Relaxed structures: Cd5ZnSe3Te3

In Cd5ZnSe3Te3, every Cd atom was replaced by Mg, Sn or Hg. Each began in the structure of Cd5ZnSe3Te3, and the atoms and the lattice relaxed within its symmetry.

Cd5ZnSe3Te3 (P3m1), relaxed in PBEsol (VASP):
{"group": "P3m1", "cell": {"a": 4.392, "c": 21.646}, "sites": [["Cd", "1a", 0, 0, 0.164], ["Cd", "1a", 0, 0, 0.824], ["Cd", "1b", "1/3", "2/3", 0.0045], ["Cd", "1b", "1/3", "2/3", 0.3444], ["Cd", "1b", "1/3", "2/3", 0.6643], ["Se", "1a", 0, 0, 0.0424], ["Se", "1a", 0, 0, 0.3826], ["Se", "1a", 0, 0, 0.7025], ["Te", "1b", "1/3", "2/3", 0.2147], ["Te", "1b", "1/3", "2/3", 0.5341], ["Te", "1b", "1/3", "2/3", 0.8747], ["Zn", "1a", 0, 0, 0.4959]]}

Mg5ZnSe3Te3 (P3m1), relaxed in PBEsol (VASP):
{"group": "P3m1", "cell": {"a": 4.338, "c": 21.193}, "sites": [["Mg", "1a", 0, 0, 0.1624], ["Mg", "1a", 0, 0, 0.8239], ["Mg", "1b", "1/3", "2/3", 0.0069], ["Mg", "1b", "1/3", "2/3", 0.3455], ["Mg", "1b", "1/3", "2/3", 0.6684], ["Se", "1a", 0, 0, 0.041], ["Se", "1a", 0, 0, 0.3787], ["Se", "1a", 0, 0, 0.7025], ["Te", "1b", "1/3", "2/3", 0.2136], ["Te", "1b", "1/3", "2/3", 0.5358], ["Te", "1b", "1/3", "2/3", 0.875], ["Zn", "1a", 0, 0, 0.4945]]}

Sn5ZnSe3Te3 (P3m1), unstable to distortion according to a learned potential, relaxed in PBEsol (VASP):
{"group": "P3m1", "cell": {"a": 5.062, "c": 18.875}, "sites": [["Se", "1a", 0, 0, 0.0249], ["Se", "1a", 0, 0, 0.3653], ["Se", "1a", 0, 0, 0.6936], ["Sn", "1a", 0, 0, 0.1734], ["Sn", "1a", 0, 0, 0.8418], ["Sn", "1b", "1/3", "2/3", 0.0213], ["Sn", "1b", "1/3", "2/3", 0.3608], ["Sn", "1b", "1/3", "2/3", 0.6855], ["Te", "1b", "1/3", "2/3", 0.198], ["Te", "1b", "1/3", "2/3", 0.526], ["Te", "1b", "1/3", "2/3", 0.8609], ["Zn", "1a", 0, 0, 0.4965]]}

Hg5ZnSe3Te3 (P3m1), relaxed in PBEsol (VASP):
{"group": "P3m1", "cell": {"a": 4.418, "c": 21.766}, "sites": [["Hg", "1a", 0, 0, 0.1647], ["Hg", "1a", 0, 0, 0.8242], ["Hg", "1b", "1/3", "2/3", 0.0038], ["Hg", "1b", "1/3", "2/3", 0.3441], ["Hg", "1b", "1/3", "2/3", 0.6627], ["Se", "1a", 0, 0, 0.0431], ["Se", "1a", 0, 0, 0.3835], ["Se", "1a", 0, 0, 0.7027], ["Te", "1b", "1/3", "2/3", 0.215], ["Te", "1b", "1/3", "2/3", 0.5333], ["Te", "1b", "1/3", "2/3", 0.8746], ["Zn", "1a", 0, 0, 0.4963]]}

Sn5ZnSe3Te3 (P3m1), held on the lattice of Cd5ZnSe3Te3, relaxed in r2SCAN (VASP):
{"group": "P3m1", "cell": {"a": 4.43, "c": 21.834}, "sites": [["Se", "1a", 0, 0, 0.0479], ["Se", "1a", 0, 0, 0.3765], ["Se", "1a", 0, 0, 0.6354], ["Sn", "1a", 0, 0, 0.182], ["Sn", "1a", 0, 0, 0.7945], ["Sn", "1b", "1/3", "2/3", 0.0031], ["Sn", "1b", "1/3", "2/3", 0.386], ["Sn", "1b", "1/3", "2/3", 0.6872], ["Te", "1b", "1/3", "2/3", 0.2491], ["Te", "1b", "1/3", "2/3", 0.5221], ["Te", "1b", "1/3", "2/3", 0.8669], ["Zn", "1a", 0, 0, 0.4974]]}

Sn5ZnSe3Te3 (P3m1), held on the lattice of Cd5ZnSe3Te3, relaxed in PBEsol (VASP):
{"group": "P3m1", "cell": {"a": 4.392, "c": 21.65}, "sites": [["Se", "1a", 0, 0, 0.0487], ["Se", "1a", 0, 0, 0.3727], ["Se", "1a", 0, 0, 0.6352], ["Sn", "1a", 0, 0, 0.1821], ["Sn", "1a", 0, 0, 0.7918], ["Sn", "1b", "1/3", "2/3", 0.0015], ["Sn", "1b", "1/3", "2/3", 0.3899], ["Sn", "1b", "1/3", "2/3", 0.6898], ["Te", "1b", "1/3", "2/3", 0.2502], ["Te", "1b", "1/3", "2/3", 0.5256], ["Te", "1b", "1/3", "2/3", 0.8663], ["Zn", "1a", 0, 0, 0.4941]]}
